Relaxed structures: Fe4RhPt

One point defect at a time was put into Fe4RhPt: Rh vacancy; Rh-on-Pt antisite. The perfect cell has 24 atoms. Its lattice was held, and the atoms relaxed.

Fe4RhPt (F-43m), spin-polarized, relaxed in mBEEF (VASP):
{"group": "F-43m", "cell": {"a": 6.703}, "sites": [["Fe", "16e", 0.1253, 0.1253, 0.3747], ["Pt", "4d", 0.25, 0.25, 0.75], ["Rh", "4a", 0, 0, 0]]}

A neutral Rh vacancy in Fe4RhPt (F-43m), 24-atom cell, spin-polarized, relaxed in r2SCAN (our DFT code):
{"group": "P-43m", "cell": {"a": 6.749}, "sites": [["Fe", "4e", 0.3745, 0.3745, 0.3745], ["Fe", "12i", 0.125, 0.125, 0.3753], ["Pt", "4e", 0.2435, 0.2435, 0.7565], ["Rh", "3c", 0, 0.5, 0.5]]}

A neutral Rh vacancy in Fe4RhPt (F-43m), 24-atom cell, spin-polarized, relaxed in PBEsol (our DFT code):
{"group": "P-43m", "cell": {"a": 6.61}, "sites": [["Fe", "4e", 0.3745, 0.3745, 0.3745], ["Fe", "12i", 0.1252, 0.1252, 0.3742], ["Pt", "4e", 0.2454, 0.2454, 0.7546], ["Rh", "3c", 0, 0.5, 0.5]]}

A neutral Rh vacancy in Fe4RhPt (F-43m), 24-atom cell, spin-polarized, relaxed in mBEEF (VASP):
{"group": "P-43m", "cell": {"a": 6.703}, "sites": [["Fe", "4e", 0.3741, 0.3741, 0.3741], ["Fe", "12i", 0.1246, 0.1246, 0.3752], ["Pt", "4e", 0.2448, 0.2448, 0.7552], ["Rh", "3c", 0, 0.5, 0.5]]}

A neutral Rh-on-Pt antisite in Fe4RhPt (F-43m), 24-atom cell, spin-polarized, relaxed in r2SCAN (our DFT code):
{"group": "P-43m", "cell": {"a": 6.749}, "sites": [["Fe", "4e", 0.3756, 0.3756, 0.6244], ["Fe", "12i", 0.1246, 0.1246, 0.6253], ["Pt", "3c", 0, 0.5, 0.5], ["Rh", "1a", 0, 0, 0], ["Rh", "4e", 0.2495, 0.2495, 0.2495]]}

A neutral Rh-on-Pt antisite in Fe4RhPt (F-43m), 24-atom cell, spin-polarized, relaxed in PBEsol (our DFT code):
{"group": "P-43m", "cell": {"a": 6.61}, "sites": [["Fe", "4e", 0.3749, 0.3749, 0.6251], ["Fe", "12i", 0.1244, 0.1244, 0.6258], ["Pt", "3c", 0, 0.5, 0.5], ["Rh", "1a", 0, 0, 0], ["Rh", "4e", 0.2496, 0.2496, 0.2496]]}

A neutral Rh-on-Pt antisite in Fe4RhPt (F-43m), 24-atom cell, spin-polarized, relaxed in mBEEF (VASP):
{"group": "P-43m", "cell": {"a": 6.703}, "sites": [["Fe", "4e", 0.3756, 0.3756, 0.6244], ["Fe", "12i", 0.1246, 0.1246, 0.6254], ["Pt", "3c", 0, 0.5, 0.5], ["Rh", "1a", 0, 0, 0], ["Rh", "4e", 0.2503, 0.2503, 0.2503]]}
